Relaxed structures: Fe4Ni5

The outermost plane of Fe on both faces of a (100) film of Fe4Ni5 was replaced by Mn, Co or Ru. The film has 27 atoms in its cell. They relaxed, at the in-plane lattice that an earlier step gave it.

A (100) film of Fe4Ni5, about 11 Å thick ({110} on the underlying cubic axes), spin-polarized, relaxed in PBEsol:
27
Lattice="3.4311 0 0 0 7.5241 0 0 0 23.1086" pbc="T T F"
Fe 0 0 6.562
Ni 0 2.506 6.644
Ni 0 5.018 6.644
Fe 1.716 1.299 7.755
Ni 1.716 3.762 7.781
Fe 1.716 6.225 7.755
Ni 0 2.511 9.049
Ni 0 5.013 9.049
Fe 0 0 9.076
Fe 1.716 3.762 10.249
Ni 1.716 1.241 10.307
Ni 1.716 6.283 10.307
Ni 0 0 11.554
Fe 0 2.467 11.554
Fe 0 5.057 11.554
Ni 1.716 1.241 12.801
Ni 1.716 6.283 12.801
Fe 1.716 3.762 12.859
Fe 0 0 14.033
Ni 0 2.511 14.059
Ni 0 5.013 14.059
Ni 1.716 3.762 15.327
Fe 1.716 1.299 15.354
Fe 1.716 6.225 15.354
Fe 0 0 16.547
Ni 0 2.506 16.465
Ni 0 5.018 16.465

A (100) film of Fe4Ni5, about 11 Å thick ({110} on the underlying cubic axes), with Mn for the outermost Fe, spin-polarized, relaxed in PBEsol:
27
Lattice="3.4311 0 0 0 7.5241 0 0 0 22.9847" pbc="T T F"
Mn 0 0 6.227
Ni 0 2.496 6.594
Ni 0 5.028 6.594
Fe 1.716 1.271 7.698
Ni 1.716 3.762 7.738
Fe 1.716 6.253 7.698
Fe 0 0 9.005
Ni 0 2.499 8.991
Ni 0 5.025 8.991
Ni 1.716 1.237 10.249
Fe 1.716 3.762 10.188
Ni 1.716 6.287 10.249
Ni 0 0 11.492
Fe 0 2.462 11.492
Fe 0 5.062 11.492
Ni 1.716 1.237 12.736
Ni 1.716 6.287 12.736
Fe 1.716 3.762 12.797
Fe 0 0 13.98
Ni 0 2.499 13.994
Ni 0 5.025 13.994
Ni 1.716 3.762 15.247
Fe 1.716 1.271 15.286
Fe 1.716 6.253 15.286
Ni 0 2.496 16.39
Ni 0 5.028 16.39
Mn 0 0 16.757

A (100) film of Fe4Ni5, about 11 Å thick ({110} on the underlying cubic axes), with Co for the outermost Fe, spin-polarized, relaxed in PBEsol:
27
Lattice="3.4311 0 0 0 7.5241 0 0 0 22.9847" pbc="T T F"
Ni 0 2.511 6.581
Ni 0 5.013 6.581
Co 0 0 6.659
Fe 1.716 1.312 7.671
Ni 1.716 3.762 7.733
Fe 1.716 6.212 7.671
Fe 0 0 9.022
Ni 0 2.511 8.986
Ni 0 5.013 8.986
Ni 1.716 1.24 10.243
Fe 1.716 3.762 10.194
Ni 1.716 6.284 10.243
Ni 0 0 11.492
Fe 0 2.467 11.492
Fe 0 5.057 11.492
Ni 1.716 1.24 12.741
Ni 1.716 6.284 12.741
Fe 1.716 3.762 12.79
Fe 0 0 13.963
Ni 0 2.511 13.998
Ni 0 5.013 13.998
Fe 1.716 1.312 15.314
Ni 1.716 3.762 15.252
Fe 1.716 6.212 15.314
Co 0 0 16.326
Ni 0 2.511 16.404
Ni 0 5.013 16.404

A (100) film of Fe4Ni5, about 11 Å thick ({110} on the underlying cubic axes), with Ru for the outermost Fe, spin-polarized, relaxed in PBEsol:
27
Lattice="3.4311 0 0 0 7.5241 0 0 0 22.9847" pbc="T T F"
Ru 0 0 6.506
Ni 0 2.536 6.576
Ni 0 4.988 6.576
Fe 1.716 1.313 7.675
Ni 1.716 3.762 7.736
Fe 1.716 6.211 7.675
Fe 0 0 9.024
Ni 0 2.511 8.99
Ni 0 5.013 8.99
Ni 1.716 1.242 10.245
Fe 1.716 3.762 10.196
Ni 1.716 6.282 10.245
Ni 0 0 11.492
Fe 0 2.465 11.492
Fe 0 5.059 11.492
Ni 1.716 1.242 12.739
Ni 1.716 6.282 12.739
Fe 1.716 3.762 12.788
Fe 0 0 13.961
Ni 0 2.511 13.994
Ni 0 5.013 13.994
Ni 1.716 3.762 15.249
Fe 1.716 1.313 15.309
Fe 1.716 6.211 15.309
Ni 0 2.536 16.409
Ni 0 4.988 16.409
Ru 0 0 16.478
